Relaxed structures: BaBiCuS3

In BaBiCuS3, a fraction x of the Ba atoms was replaced by Sr. Every composition used one cell of 12 atoms with 2 of these sites, and the atoms and the lattice relaxed.

BaBiCuS3 (Cmcm), relaxed in PBEsol (GPAW):
{"group": "Cmcm", "cell": {"a": 4.039, "b": 13.29, "c": 10.424}, "sites": [["Ba", "4c", 0, 0.2548, 0.75], ["Bi", "4a", 0, 0, 0], ["Cu", "4c", 0, 0.4672, 0.25], ["S", "4c", 0, 0.0666, 0.25], ["S", "8f", 0, 0.3622, 0.0664]]}

BaBiCuS3 (Cmcm), relaxed in optPBE-vdW (VASP):
{"group": "Cmcm", "cell": {"a": 4.125, "b": 13.524, "c": 10.579}, "sites": [["Ba", "4c", 0, 0.2542, 0.75], ["Bi", "4a", 0, 0, 0], ["Cu", "4c", 0, 0.466, 0.25], ["S", "4c", 0, 0.069, 0.25], ["S", "8f", 0, 0.362, 0.0653]]}

BaSrBi2Cu2S6 (Amm2), relaxed in PBEsol (GPAW):
{"group": "Amm2", "cell": {"a": 10.404, "b": 3.998, "c": 13.058}, "sites": [["Ba", "2a", 0, 0, 0.7464], ["Bi", "4c", 0.2535, 0, 0.0012], ["Cu", "2a", 0, 0, 0.4675], ["Cu", "2b", 0.5, 0, 0.5312], ["S", "2a", 0, 0, 0.0659], ["S", "2b", 0.5, 0, 0.9235], ["S", "4c", 0.186, 0, 0.3619], ["S", "4c", 0.323, 0, 0.6434], ["Sr", "2b", 0.5, 0, 0.2526]]}

BaSrBi2Cu2S6 (Amm2), relaxed in optPBE-vdW (VASP):
{"group": "Amm2", "cell": {"a": 10.557, "b": 4.081, "c": 13.311}, "sites": [["Ba", "2a", 0, 0, 0.7469], ["Bi", "4c", 0.2536, 0, 0.0006], ["Cu", "2a", 0, 0, 0.4673], ["Cu", "2b", 0.5, 0, 0.5331], ["S", "2a", 0, 0, 0.0683], ["S", "2b", 0.5, 0, 0.921], ["S", "4c", 0.1868, 0, 0.3618], ["S", "4c", 0.3217, 0, 0.6433], ["Sr", "2b", 0.5, 0, 0.252]]}

SrBiCuS3 (Cmcm), relaxed in r2SCAN (VASP):
{"group": "Cmcm", "cell": {"a": 3.995, "b": 13.027, "c": 10.482}, "sites": [["Bi", "4a", 0, 0, 0], ["Cu", "4c", 0, 0.4697, 0.25], ["S", "4c", 0, 0.0765, 0.25], ["S", "8f", 0, 0.3589, 0.0719], ["Sr", "4c", 0, 0.2512, 0.75]]}
